Relaxed structures: In2Ga2Sn3

In In2Ga2Sn3, every In atom was replaced by Mg or Cd. Each began in the structure of In2Ga2Sn3, and the atoms and the lattice relaxed within its symmetry.

In2Ga2Sn3 (P-1), relaxed in PBEsol:
{"group": "P-1", "cell": {"a": 4.149, "b": 6.818, "c": 7.177, "alpha": 64.53, "beta": 74.82, "gamma": 73.83}, "sites": [["Ga", "2i", 0.3891, 0.3447, 0.944], ["In", "2i", 0.3776, 0.9127, 0.3614], ["Sn", "1a", 0, 0, 0], ["Sn", "2i", 0.0908, 0.4095, 0.3295]]}

In2Ga2Sn3 (P-1), relaxed in r2SCAN:
{"group": "P-1", "cell": {"a": 4.32, "b": 6.904, "c": 6.973, "alpha": 65.51, "beta": 72.92, "gamma": 75.58}, "sites": [["Ga", "2i", 0.4354, 0.3463, 0.9353], ["In", "2i", 0.3587, 0.9523, 0.3517], ["Sn", "1a", 0, 0, 0], ["Sn", "2i", 0.0152, 0.4292, 0.3211]]}

In2Ga2Sn3 (P-1), relaxed in HSE06:
{"group": "P-1", "cell": {"a": 4.249, "b": 6.883, "c": 7.265, "alpha": 63.15, "beta": 74.27, "gamma": 73.49}, "sites": [["Ga", "2i", 0.3925, 0.3483, 0.9456], ["In", "2i", 0.3805, 0.9153, 0.3596], ["Sn", "1a", 0, 0, 0], ["Sn", "2i", 0.0788, 0.4156, 0.3281]]}

Mg2Ga2Sn3 (P-1), unstable to distortion according to a learned potential, relaxed in r2SCAN (doubtful: the cells may differ in a second way, such as a distortion that only some of them made, so their differences needn't come from the stated change):
{"group": "P-1", "cell": {"a": 3.368, "b": 6.656, "c": 8.246, "alpha": 69.36, "beta": 78.63, "gamma": 76.11}, "sites": [["Ga", "2i", 0.3401, 0.4097, 0.9121], ["Mg", "2i", 0.3683, 0.9386, 0.3252], ["Sn", "1a", 0, 0, 0], ["Sn", "2i", 0.1256, 0.3694, 0.3847]]}

Cd2Ga2Sn3 (P-1), relaxed in r2SCAN:
{"group": "P-1", "cell": {"a": 4.082, "b": 6.973, "c": 7.086, "alpha": 106.36, "beta": 106.67, "gamma": 106.49}, "sites": [["Cd", "2i", 0.2733, 0.6265, 0.9221], ["Ga", "2i", 0.2998, 0.9346, 0.6725], ["Sn", "1a", 0, 0, 0], ["Sn", "2i", 0.4673, 0.3327, 0.6004]]}

Cd2Ga2Sn3 (P-1), relaxed in HSE06:
{"group": "P-1", "cell": {"a": 4.188, "b": 6.926, "c": 7.042, "alpha": 63.17, "beta": 73.18, "gamma": 74.69}, "sites": [["Cd", "2i", 0.3536, 0.3729, 0.9232], ["Ga", "2i", 0.3834, 0.9341, 0.333], ["Sn", "1a", 0, 0, 0], ["Sn", "2i", 0.1209, 0.3376, 0.3989]]}

Mg2Ga2Sn3 (P-1), held on the lattice of In2Ga2Sn3, relaxed in PBEsol:
{"group": "P-1", "cell": {"a": 4.15, "b": 6.818, "c": 7.177, "alpha": 64.52, "beta": 74.82, "gamma": 73.83}, "sites": [["Ga", "2i", 0.3741, 0.3455, 0.937], ["Mg", "2i", 0.3721, 0.9169, 0.3524], ["Sn", "1a", 0, 0, 0], ["Sn", "2i", 0.1201, 0.3964, 0.3347]]}

Mg2Ga2Sn3 (P-1), held on the lattice of In2Ga2Sn3, relaxed in r2SCAN:
{"group": "P-1", "cell": {"a": 4.321, "b": 6.907, "c": 6.972, "alpha": 65.49, "beta": 72.9, "gamma": 75.48}, "sites": [["Ga", "2i", 0.3692, 0.345, 0.9193], ["Mg", "2i", 0.3627, 0.9231, 0.3535], ["Sn", "1a", 0, 0, 0], ["Sn", "2i", 0.1288, 0.3911, 0.3314]]}

Mg2Ga2Sn3 (P-1), held on the lattice of In2Ga2Sn3, relaxed in HSE06:
{"group": "P-1", "cell": {"a": 4.254, "b": 6.869, "c": 7.253, "alpha": 63.26, "beta": 74.47, "gamma": 73.72}, "sites": [["Ga", "2i", 0.3813, 0.3496, 0.937], ["Mg", "2i", 0.3732, 0.9213, 0.3497], ["Sn", "1a", 0, 0, 0], ["Sn", "2i", 0.1108, 0.3964, 0.3354]]}
